Relaxed structures: ThBi2

In ThBi2, every Bi atom was replaced by As or Sb. Each began in the structure of ThBi2, and the atoms and the lattice relaxed within its symmetry.

ThAs2 (P4/nmm), relaxed in r2SCAN:
{"group": "P4/nmm", "origin": 2, "cell": {"a": 4.106, "c": 8.624}, "sites": [["As", "2a", 0.25, 0.75, 0], ["As", "2c", 0.25, 0.25, 0.3637], ["Th", "2c", 0.25, 0.25, 0.7178]]}

ThAs2 (P4/nmm), relaxed in PBEsol:
{"group": "P4/nmm", "origin": 2, "cell": {"a": 4.077, "c": 8.409}, "sites": [["As", "2a", 0.25, 0.75, 0], ["As", "2c", 0.25, 0.25, 0.3594], ["Th", "2c", 0.25, 0.25, 0.7173]]}

ThSb2 (P4/nmm), relaxed in r2SCAN:
{"group": "P4/nmm", "origin": 2, "cell": {"a": 4.413, "c": 9.18}, "sites": [["Sb", "2a", 0.25, 0.75, 0], ["Sb", "2c", 0.25, 0.25, 0.3658], ["Th", "2c", 0.25, 0.25, 0.724]]}

ThSb2 (P4/nmm), held on the lattice of ThBi2, relaxed in r2SCAN:
{"group": "P4/nmm", "origin": 2, "cell": {"a": 4.542, "c": 9.374}, "sites": [["Sb", "2a", 0.25, 0.75, 0], ["Sb", "2c", 0.25, 0.25, 0.3643], ["Th", "2c", 0.25, 0.25, 0.7238]]}

ThSb2 (P4/nmm), held on the lattice of ThBi2, relaxed in PBEsol:
{"group": "P4/nmm", "origin": 2, "cell": {"a": 4.5, "c": 9.175}, "sites": [["Sb", "2a", 0.25, 0.75, 0], ["Sb", "2c", 0.25, 0.25, 0.3609], ["Th", "2c", 0.25, 0.25, 0.7237]]}
